Relaxed structures: Bi2Sb2STe5

In Bi2Sb2STe5, one Sb atom in 6 (site 1 of 2) was replaced by Mg or Ge. All runs used one cell of 30 atoms, in which the atoms and the lattice relaxed.

Bi2Sb2STe5 (Cm), relaxed in PBE+D3(BJ) (GPAW):
{"group": "Cm", "cell": {"a": 7.39, "b": 4.266, "c": 19.735, "beta": 97.25}, "sites": [["Bi", "2a", 0.294, 0.5, 0.386], ["Bi", "2a", 0.3018, 0, 0.9043], ["S", "2a", 0.1051, 0, 0.3189], ["Sb", "2a", 0.1969, 0, 0.5923], ["Sb", "2a", 0.2048, 0.5, 0.1109], ["Te", "2a", 0.0035, 0, 0.0089], ["Te", "2a", 0.1035, 0.5, 0.8118], ["Te", "2a", 0.3936, 0.5, 0.6796], ["Te", "2a", 0.4005, 0, 0.1966], ["Te", "2a", 0.4963, 0, 0.4907]]}

Mg substituting for Sb (site 1 of 2) in Bi2Sb2STe5 (Cm), 1 in 6, relaxed in PBE+D3(BJ) (GPAW):
30
Lattice="6.3516 -3.6671 0.0013 0.0073 7.3468 -0.0006 -2.1143 1.2207 19.5677" pbc="T T T"
Te 4.299 0.039 0.209
Te 2.063 3.71 0.22
Te 0.008 7.276 0.207
Mg 0.011 4.894 2.062
Sb 4.24 -2.446 2.221
Sb 2.124 1.222 2.22
Te 4.3 2.418 3.754
Te 0.007 2.506 3.756
Te 2.078 6.092 3.756
S 4.268 0.023 6.206
S 2.097 3.69 6.191
S 0.007 7.311 6.205
Bi 2.119 1.229 7.522
Bi 4.239 4.901 7.522
Bi 0.001 4.9 7.556
Te 2.134 -1.214 9.614
Te 0.003 2.43 9.614
Te 4.225 2.461 9.614
Sb 4.241 0.007 11.624
Sb 2.109 3.683 11.604
Sb 0.007 7.342 11.622
Te 4.232 -2.437 13.335
Te 2.112 1.225 13.335
Te 0.008 4.896 13.343
Te 2.127 -1.222 15.875
Te 0.007 2.44 15.875
Te 4.235 2.456 15.922
Bi 0.012 0.004 17.725
Bi 4.24 -0.008 17.726
Bi 2.111 3.682 17.739

Ge substituting for Sb (site 1 of 2) in Bi2Sb2STe5 (Cm), 1 in 6, relaxed in PBE+D3(BJ) (GPAW):
30
Lattice="6.3535 -3.6682 -0.0071 -0.0143 7.3117 0.0036 -2.1343 1.2322 19.6643" pbc="T T T"
Te 4.273 0.01 0.198
Te 2.075 3.671 0.198
Te -0.009 7.266 0.205
Sb 4.25 -2.454 2.186
Sb 2.128 1.206 2.189
Ge 0.002 4.868 2.18
Te 4.321 2.374 3.805
Te 0.012 2.519 3.8
Te 2.041 6.033 3.8
S -0.023 0.018 6.226
S 4.204 0.002 6.222
S 2.087 3.664 6.224
Bi 4.216 -2.433 7.569
Bi 2.093 1.225 7.573
Bi -0.029 4.885 7.58
Te 2.104 -1.214 9.646
Te -0.019 2.445 9.65
Te 4.211 2.437 9.649
Sb -0.01 0.006 11.669
Sb 4.221 -0.002 11.666
Sb 2.098 3.658 11.666
Te 2.113 1.217 13.392
Te -0.014 4.877 13.395
Te 4.22 4.865 13.392
Te 2.094 -1.209 15.95
Te 4.202 2.443 15.978
Te -0.029 2.451 15.954
Bi 0.003 0.018 17.818
Bi 4.217 -0.02 17.814
Bi 2.075 3.671 17.819
